Relaxed structures: SrMg7Al5

One point defect at a time was put into SrMg7Al5: Al-on-Mg antisite (next to 4 Al, 9 Mg and 1 Sr); Mg vacancy (next to 5 Al, 8 Mg and 1 Sr); He interstitial. The perfect cell has 26 atoms. Its lattice was held, and the atoms relaxed.

SrMg7Al5 (Cm), relaxed in r2SCAN:
{"group": "Cm", "cell": {"a": 11.437, "b": 9.904, "c": 5.63, "beta": 119.49}, "sites": [["Al", "2a", 0.284, 0.5, 0.2844], ["Al", "4b", 0.2554, 0.2544, 0.0058], ["Al", "4b", 0.2555, 0.2544, 0.5051], ["Mg", "2a", 0.153, 0.5, 0.653], ["Mg", "2a", 0.2287, 0, 0.7285], ["Mg", "2a", 0.3576, 0, 0.3577], ["Mg", "4b", 0.0048, 0.212, 0.5048], ["Mg", "4b", 0.0077, 0.3527, 0.0075], ["Sr", "2a", 0.0006, 0, 0.0006]]}

SrMg7Al5 (Cm), relaxed in PBEsol:
{"group": "Cm", "cell": {"a": 11.423, "b": 9.888, "c": 5.611, "beta": 119.42}, "sites": [["Al", "2a", 0.2849, 0.5, 0.2852], ["Al", "4b", 0.2558, 0.2545, 0.0061], ["Al", "4b", 0.2559, 0.2545, 0.5057], ["Mg", "2a", 0.153, 0.5, 0.653], ["Mg", "2a", 0.2278, 0, 0.7276], ["Mg", "2a", 0.3567, 0, 0.3567], ["Mg", "4b", 0.0051, 0.2109, 0.5051], ["Mg", "4b", 0.0076, 0.352, 0.0074], ["Sr", "2a", 0.4995, 0.5, 0.9995]]}

A neutral Al-on-Mg antisite (next to 4 Al, 9 Mg and 1 Sr) in SrMg7Al5 (Cm), 26-atom cell, relaxed in r2SCAN:
26
Lattice="-2.815 4.952 -4.9779 -2.815 -4.952 -4.9779 -8.4451 4.952 4.9779" pbc="T T T"
Sr -5.64 0 -9.9
Al -4.239 -2.489 -7.4
Al -9.848 2.524 -7.414
Al -7.021 2.504 -7.412
Al -4.239 2.489 -7.4
Al -5.634 0 -6.42
Mg -2.802 -1.465 -4.894
Mg -8.461 1.462 -4.897
Mg -2.802 1.465 -4.894
Mg -5.632 2.832 -4.937
Mg -11.258 2.867 -4.93
Mg -5.628 0 -3.545
Mg -11.298 4.952 -2.674
Mg -5.595 4.952 -2.683
Al -9.858 2.444 -2.428
Al -7.033 2.428 -2.437
Al -4.206 2.448 -2.434
Al -9.858 7.46 -2.428
Al -8.448 0 -2.161
Al -2.807 0 -2.156
Mg -8.441 4.952 -1.416
Sr -5.621 0 -0.018
Mg -8.443 2.085 0.048
Mg -2.817 2.12 0.041
Mg -5.646 3.49 0.081
Mg -8.443 4.952 1.536

A neutral Al-on-Mg antisite (next to 4 Al, 9 Mg and 1 Sr) in SrMg7Al5 (Cm), 26-atom cell, relaxed in PBEsol:
26
Lattice="-2.8055 4.9442 -4.9752 -2.8055 -4.9442 -4.9752 -8.4166 4.9442 4.9752" pbc="T T T"
Sr -5.62 0 -9.899
Al -4.224 -2.485 -7.393
Al -9.814 2.522 -7.406
Al -6.999 2.5 -7.405
Al -4.224 2.485 -7.393
Al -5.617 0 -6.429
Mg -2.794 -1.469 -4.892
Mg -8.43 1.466 -4.896
Mg -2.794 1.469 -4.892
Mg -5.614 2.844 -4.931
Mg -11.219 2.874 -4.924
Mg -5.608 0 -3.545
Mg -11.255 4.944 -2.681
Mg -5.581 4.944 -2.692
Al -9.824 2.438 -2.423
Al -7.008 2.422 -2.431
Al -4.193 2.444 -2.43
Al -9.824 7.45 -2.423
Al -8.419 0 -2.151
Al -2.798 0 -2.145
Mg -8.412 4.944 -1.424
Sr -5.603 0 -0.031
Mg -2.808 2.101 0.045
Mg -8.414 2.07 0.052
Mg -5.625 3.478 0.079
Mg -8.416 4.944 1.538

A neutral Mg vacancy (next to 5 Al, 8 Mg and 1 Sr) in SrMg7Al5 (Cm), 26-atom cell, relaxed in r2SCAN:
25
Lattice="-2.815 4.952 -4.9779 -2.815 -4.952 -4.9779 -8.4451 4.952 4.9779" pbc="T T T"
Al -4.217 2.524 -7.374
Mg -5.656 0.015 -6.406
Mg -11.28 2.818 -4.953
Mg -2.821 1.231 -4.876
Mg -8.442 1.477 -4.913
Mg -5.61 2.815 -4.908
Mg -5.654 0.006 -3.437
Mg -11.278 4.934 -2.731
Mg -5.617 4.972 -2.734
Al -7.042 -2.425 -2.452
Al -1.428 2.423 -2.493
Al -9.854 2.452 -2.472
Al -4.197 -2.387 -2.427
Al -7.032 2.436 -2.422
Al -4.216 2.415 -2.427
Al -9.864 7.45 -2.444
Al -8.455 0.01 -2.134
Al -2.798 0.003 -2.044
Mg -8.42 4.951 -1.436
Sr -11.253 0.028 0.005
Sr -5.637 0.017 0.011
Mg -8.504 2.178 0.042
Mg -2.756 2.191 0.043
Mg -5.635 3.5 0.07
Mg -8.42 4.957 1.532

A neutral Mg vacancy (next to 5 Al, 8 Mg and 1 Sr) in SrMg7Al5 (Cm), 26-atom cell, relaxed in PBEsol:
25
Lattice="-2.8055 4.9442 -4.9752 -2.8055 -4.9442 -4.9752 -8.4166 4.9442 4.9752" pbc="T T T"
Al -4.205 2.524 -7.369
Mg -5.63 0.012 -6.409
Mg -2.811 1.209 -4.873
Mg -8.413 1.482 -4.913
Mg -11.244 2.824 -4.949
Mg -5.589 2.818 -4.901
Mg -5.626 0.007 -3.433
Mg -11.24 4.929 -2.742
Mg -5.598 4.964 -2.743
Al -9.826 2.444 -2.465
Al -1.419 2.421 -2.485
Al -7.016 -2.419 -2.448
Al -4.179 -2.383 -2.425
Al -7.01 2.43 -2.416
Al -4.201 2.412 -2.421
Al -9.832 7.442 -2.44
Al -8.428 0.01 -2.124
Al -2.789 0.005 -2.031
Mg -8.397 4.944 -1.445
Sr -11.216 0.021 -0.003
Sr -5.617 0.02 0.002
Mg -8.488 2.171 0.045
Mg -2.733 2.186 0.047
Mg -5.617 3.489 0.069
Mg -8.401 4.947 1.529

A neutral He interstitial in SrMg7Al5 (Cm), 26-atom cell, relaxed in r2SCAN:
27
Lattice="-2.815 4.952 -4.9779 -2.815 -4.952 -4.9779 -8.4451 4.952 4.9779" pbc="T T T"
Mg -5.622 0 -6.445
Mg -11.213 2.72 -4.968
Mg -5.651 2.831 -4.971
Mg -2.81 -1.486 -4.868
Mg -8.411 1.451 -4.935
Mg -2.81 1.486 -4.868
He -12.247 4.952 -4.292
Mg -5.623 0 -3.497
Mg -5.615 4.952 -2.765
Al -7.026 -2.437 -2.477
Al -4.224 -2.443 -2.471
Al -9.837 2.418 -2.458
Al -7.026 2.437 -2.477
Al -4.224 2.443 -2.471
Mg -11.128 4.952 -2.464
Al -1.378 -2.421 -2.433
Al -1.378 2.421 -2.433
Al -8.406 0 -2.19
Al -2.849 0 -2.193
Mg -8.33 4.952 -1.453
Sr -0.188 0 -0.145
Sr -5.623 0 -0.032
Mg -2.836 2.121 0.007
Mg -8.397 2.232 0.01
Mg -5.596 3.501 0.043
Mg -8.432 4.952 1.484
Al -7.022 2.534 2.52

A neutral He interstitial in SrMg7Al5 (Cm), 26-atom cell, relaxed in PBEsol:
27
Lattice="-2.8055 4.9442 -4.9752 -2.8055 -4.9442 -4.9752 -8.4166 4.9442 4.9752" pbc="T T T"
Al -4.174 -2.531 -7.401
Al -4.174 2.531 -7.401
Mg -5.595 0 -6.456
Mg -11.169 2.75 -4.955
Mg -5.635 2.833 -4.97
Mg -2.796 -1.493 -4.869
Mg -8.384 1.454 -4.934
Mg -2.796 1.493 -4.869
He -12.281 4.944 -4.244
Mg -5.609 0 -3.497
Mg -5.589 4.944 -2.78
Al -7 -2.431 -2.474
Al -4.209 -2.439 -2.473
Al -7 2.431 -2.474
Al -4.209 2.439 -2.473
Mg -11.062 4.944 -2.468
Al -9.799 2.405 -2.448
Al -8.378 0 -2.159
Al -2.848 0 -2.194
Mg -8.282 4.944 -1.456
Sr -0.202 0 -0.19
Sr -5.605 0 -0.039
Mg -2.83 2.112 0.005
Mg -8.363 2.194 0.02
Mg -5.579 3.49 0.041
Mg -8.401 4.944 1.472
Al -6.993 2.539 2.528
